Relaxed structures: HfSnS2Se2

In HfSnS2Se2, one S atom in 8 (3-fold site) was replaced by P, Cl or As. All runs used one cell of 24 atoms, in which the atoms and the lattice relaxed.

P substituting for S (3-fold site) in HfSnS2Se2 (C2), 1 in 8, relaxed in r2SCAN:
24
Lattice="0.01 -7.6038 0.1213 -6.4964 3.8143 -0.2858 1.7539 -3.6067 -12.4371" pbc="T T T"
Se 0.373 -6.548 -11.062
Se -2.621 -4.319 -11.031
S 0.84 -10.235 -10.856
S -2.655 -0.723 -10.858
Sn -4.11 -2.48 -9.665
Hf -0.513 -8.697 -9.461
Sn -3.709 -6.295 -9.464
P -5.094 -4.125 -7.959
S -1.391 -2.748 -7.998
Se -4.446 -0.572 -7.74
Se -0.67 -6.853 -7.532
Hf -2.224 -1.171 -6.318
Se -3.301 0.905 -4.907
S -3.18 -2.78 -4.7
Se -0.016 -0.992 -4.681
S 0.033 -4.749 -4.44
Hf -4.336 -1.043 -3.282
Sn -1.192 -6.62 -3.145
Sn -1.004 -2.816 -3.016
S -5.505 -2.716 -1.804
S -2.241 -0.9 -1.784
Se -5.322 0.95 -1.713
Se -2.197 -4.726 -1.536
Hf -6.439 -0.99 -0.252

P substituting for S (3-fold site) in HfSnS2Se2 (C2), 1 in 8, relaxed in PBEsol:
24
Lattice="0.0113 -7.5157 0.1113 -6.3977 3.7708 -0.2978 1.6882 -3.5787 -12.2465" pbc="T T T"
Se 0.291 -6.486 -10.938
Se -2.563 -4.256 -10.918
S 0.836 -10.169 -10.671
S -2.619 -0.688 -10.727
Sn -4.083 -2.436 -9.554
Hf -0.523 -8.625 -9.326
Sn -3.616 -6.18 -9.276
S -1.42 -2.778 -7.899
P -5.05 -4.069 -7.817
Se -4.448 -0.558 -7.604
Se -0.732 -6.753 -7.427
Hf -2.233 -1.195 -6.235
Se -3.338 0.891 -4.886
Se 0.004 -8.472 -4.563
S -3.142 -2.807 -4.631
S 0.039 -4.681 -4.416
Hf -4.276 -1.073 -3.244
Sn -1.227 -6.522 -3.136
Sn -0.941 -2.762 -2.951
S -5.45 -2.737 -1.806
S -2.225 -0.885 -1.73
Se -5.166 0.938 -1.663
Se -2.193 -4.648 -1.486
Hf -6.339 -1.015 -0.261

Cl substituting for S (3-fold site) in HfSnS2Se2 (C2), 1 in 8, relaxed in r2SCAN:
24
Lattice="0.0015 -7.6076 0.0105 -6.5603 3.8053 -0.1012 2.0035 -3.7873 -12.2807" pbc="T T T"
S -2.174 -8.489 -10.77
Se 0.864 -6.695 -10.786
Se -2.319 -4.681 -10.845
S 1.107 -10.33 -10.593
Sn -3.433 -2.655 -9.484
Sn -3.212 -6.671 -9.279
Hf -0.164 -8.641 -9.217
Cl -4.67 -4.724 -7.801
S -1.365 -2.756 -7.823
Se -4.496 -0.903 -7.739
Se -1.132 -6.697 -7.605
Hf -2.306 -1.103 -6.142
Se -0.057 -8.524 -4.665
Se -3.485 0.874 -4.744
S -3.249 -2.791 -4.586
S -0.016 -4.74 -4.453
Sn -1.286 -6.609 -3.174
Hf -4.431 -1.107 -3.129
Sn -1.014 -2.803 -2.992
S -5.612 -2.786 -1.669
S -2.281 -0.926 -1.71
Se -2.247 -4.717 -1.494
Se -5.386 0.878 -1.522
Hf -0.017 -4.901 -0.027

Cl substituting for S (3-fold site) in HfSnS2Se2 (C2), 1 in 8, relaxed in PBEsol:
24
Lattice="0.0058 -7.5016 0.0093 -6.5024 3.756 -0.1423 1.9066 -3.7374 -12.1051" pbc="T T T"
Se -2.355 -4.576 -10.776
S -2.189 -8.342 -10.673
Se 0.709 -6.597 -10.694
S 1.073 -10.232 -10.411
Sn -3.538 -2.576 -9.425
Hf -0.223 -8.556 -9.098
Sn -3.162 -6.529 -9.132
S -1.446 -2.767 -7.759
Cl -4.678 -4.627 -7.728
Se -4.512 -0.842 -7.613
Se -1.089 -6.605 -7.453
Hf -2.309 -1.139 -6.072
Se -3.56 0.847 -4.749
Se -0.059 -8.366 -4.644
S -3.206 -2.816 -4.518
S -0.008 -4.65 -4.419
Sn -1.364 -6.475 -3.183
Hf -4.412 -1.151 -3.115
Sn -0.956 -2.724 -2.913
S -5.619 -2.808 -1.706
S -2.309 -0.89 -1.675
Se -5.272 0.856 -1.489
Se -2.263 -4.614 -1.446
Hf -0.028 -4.878 -0.027

As substituting for S (3-fold site) in HfSnS2Se2 (C2), 1 in 8, relaxed in r2SCAN:
24
Lattice="0.0015 -7.6149 0.1106 -6.5053 3.8119 -0.2748 1.7634 -3.6285 -12.4501" pbc="T T T"
Se 0.41 -6.588 -11.057
Se -2.602 -4.389 -11.073
S 0.82 -10.261 -10.874
S -2.652 -0.746 -10.883
Sn -4.047 -2.519 -9.682
Hf -0.549 -8.709 -9.498
Sn -3.759 -6.3 -9.471
S -1.382 -2.753 -8.007
As -5.005 -4.159 -7.818
Se -4.445 -0.605 -7.755
Se -0.714 -6.869 -7.577
Hf -2.235 -1.166 -6.33
Se -3.313 0.9 -4.907
S -3.183 -2.783 -4.702
Se -0.029 -0.994 -4.683
S 0.022 -4.758 -4.451
Hf -4.354 -1.051 -3.288
Sn -1.208 -6.629 -3.153
Sn -1.023 -2.827 -3.022
S -5.524 -2.732 -1.813
S -2.255 -0.904 -1.79
Se -5.344 0.938 -1.716
Se -2.206 -4.737 -1.537
Hf -6.443 -1.009 -0.252

As substituting for S (3-fold site) in HfSnS2Se2 (C2), 1 in 8, relaxed in PBEsol:
24
Lattice="0.0031 -7.53 0.0927 -6.3977 3.7701 -0.2751 1.7103 -3.6148 -12.261" pbc="T T T"
Se 0.338 -6.542 -10.956
Se -2.512 -4.331 -10.959
S 0.857 -10.202 -10.667
S -2.584 -8.242 -10.655
Sn -4.003 -2.487 -9.587
Hf -0.527 -8.648 -9.35
Sn -3.583 -6.208 -9.263
S -1.401 -2.794 -7.903
As -4.971 -4.056 -7.646
Se -4.44 -0.611 -7.624
Se -0.812 -6.763 -7.494
Hf -2.245 -1.208 -6.246
Se -3.349 0.873 -4.888
Se -0.016 -8.497 -4.586
S -3.143 -2.822 -4.628
S 0.026 -4.694 -4.435
Sn -1.243 -6.536 -3.155
Hf -4.29 -1.09 -3.244
Sn -0.957 -2.784 -2.955
S -5.463 -2.76 -1.809
S -2.231 -0.898 -1.738
Se -5.175 0.918 -1.661
Se -2.199 -4.672 -1.489
Hf -6.335 -1.044 -0.25
